Relaxed structures: MnPbTeO6

In MnPbTeO6, every Mn atom was replaced by Fe, Ni, Zn or Cd. Each began in the structure of MnPbTeO6, and the atoms and the lattice relaxed within its symmetry.

MnPbTeO6 (P312), spin-polarized, not the ground state, relaxed in r2SCAN (VASP):
{"group": "P312", "cell": {"a": 5.098, "c": 5.436}, "sites": [["Mn", "1d", "1/3", "2/3", 0.5], ["O", "6l", 0.0036, 0.3823, 0.6968], ["Pb", "1a", 0, 0, 0], ["Te", "1f", "2/3", "1/3", 0.5]]}

MnPbTeO6 (P312), spin-polarized, not the ground state, relaxed in PBEsol (GPAW):
{"group": "P312", "cell": {"a": 5.1, "c": 5.379}, "sites": [["Mn", "1d", "1/3", "2/3", 0.5], ["O", "6l", 0.0048, 0.3829, 0.6998], ["Pb", "1a", 0, 0, 0], ["Te", "1f", "2/3", "1/3", 0.5]]}

FePbTeO6 (P312), spin-polarized, unstable to distortion according to a learned potential, relaxed in PBEsol (GPAW):
{"group": "P312", "cell": {"a": 5.079, "c": 5.335}, "sites": [["Fe", "1d", "1/3", "2/3", 0.5], ["O", "6l", 0.0086, 0.3883, 0.7025], ["Pb", "1a", 0, 0, 0], ["Te", "1f", "2/3", "1/3", 0.5]]}

NiPbTeO6 (P312), relaxed in PBEsol (GPAW):
{"group": "P312", "cell": {"a": 5.038, "c": 5.354}, "sites": [["Ni", "1d", "1/3", "2/3", 0.5], ["O", "6l", 0.0087, 0.3817, 0.7], ["Pb", "1a", 0, 0, 0], ["Te", "1f", "2/3", "1/3", 0.5]]}

ZnPbTeO6 (P312), relaxed in PBEsol (GPAW):
{"group": "P312", "cell": {"a": 5.192, "c": 4.604}, "sites": [["O", "6l", 0.3631, 0.0167, 0.7334], ["Pb", "1a", 0, 0, 0], ["Te", "1f", "2/3", "1/3", 0.5], ["Zn", "1d", "1/3", "2/3", 0.5]]}

CdPbTeO6 (P312), relaxed in r2SCAN (VASP):
{"group": "P312", "cell": {"a": 5.424, "c": 4.584}, "sites": [["Cd", "1d", "1/3", "2/3", 0.5], ["O", "6l", 0.3661, 0.0418, 0.7381], ["Pb", "1a", 0, 0, 0], ["Te", "1f", "2/3", "1/3", 0.5]]}

CdPbTeO6 (P312), relaxed in PBEsol (GPAW):
{"group": "P312", "cell": {"a": 5.409, "c": 4.577}, "sites": [["Cd", "1d", "1/3", "2/3", 0.5], ["O", "6l", 0.3661, 0.0387, 0.7392], ["Pb", "1a", 0, 0, 0], ["Te", "1f", "2/3", "1/3", 0.5]]}

CdPbTeO6 (P312), held on the lattice of MnPbTeO6, relaxed in r2SCAN (VASP):
{"group": "P312", "cell": {"a": 5.098, "c": 5.437}, "sites": [["Cd", "1d", "1/3", "2/3", 0.5], ["O", "6l", 0.3579, 0.0394, 0.7211], ["Pb", "1a", 0, 0, 0], ["Te", "1f", "2/3", "1/3", 0.5]]}

CdPbTeO6 (P312), held on the lattice of MnPbTeO6, relaxed in PBEsol (GPAW):
{"group": "P312", "cell": {"a": 5.1, "c": 5.379}, "sites": [["Cd", "1d", "1/3", "2/3", 0.5], ["O", "6l", 0.3592, 0.0357, 0.7224], ["Pb", "1a", 0, 0, 0], ["Te", "1f", "2/3", "1/3", 0.5]]}
